Hexagonal TbYGa4 from first principles

The starting structure is that of TbGa2 (P6/mmm), with half of the Tb replaced by Y in one ordered arrangement.

Structure relaxed by PBEsol in the program VASP. Relaxed separately: the machine-learned potential PET-OMat-S and r2SCAN (our DFT code).

Computing times, on virtual CPUs of a shared Intel Xeon (Granite Rapids) server
Method | k-points | One run
PBEsol (VASP) | 10×10×5 | not given
r2SCAN (our DFT code) | 10×10×5 | 2 min on 2 CPUs
PET-OMat-S | n/a | under 1 s on 1 CPU
One run is the wall time to compute the 6-atom cell from scratch, at fixed geometry with those k-points, plus any analysis of its bands, orbitals and charges, which differs between methods.

PBEsol: Without U the 4f levels lie too near the Fermi level. r2SCAN: Without U the 4f levels lie too near the Fermi level. Bulk TbYGa4 was computed with parallel spins. At its relaxed geometry under PBEsol, the lower of two antiparallel starts ends within 15 meV per magnetic atom, so the true order is left open.

The crystal is hexagonal (P6/mmm). Its primitive cell in JSON:
{"lattice_angstrom": [[4.1768, 0.0, 0.0], [-2.0884, 3.6172, 0.0], [0.0, 0.0, 8.0259]], "species": ["Ga", "Ga", "Ga", "Ga", "Y", "Tb"], "fractional": [[0.3333, 0.6667, 0.2512], [0.6667, 0.3333, 0.2512], [0.3333, 0.6667, 0.7488], [0.6667, 0.3333, 0.7488], [0.0, 0.0, 0.0], [0.0, 0.0, 0.5]]}

Method | Formation energy (eV/atom) | Spin moment per atom (μB) | Volume per atom (Å³) | Bulk modulus (GPa)
PBEsol | n/a | 0.99 | 20.21 | n/a
PET-OMat-S | −0.655 | n/a | 21.16 | 69
r2SCAN | −0.755 | 1.03 | 20.92 | n/a

It has no band gap in PBEsol, and the states at the Fermi level are mainly Tb f. PBE+U in our DFT code has no result, as its electronic state failed the program's own checks.

At 0 K, PET-OMat-S finds it unstable, with imaginary vibration at the zone centre (down to 35i cm⁻¹).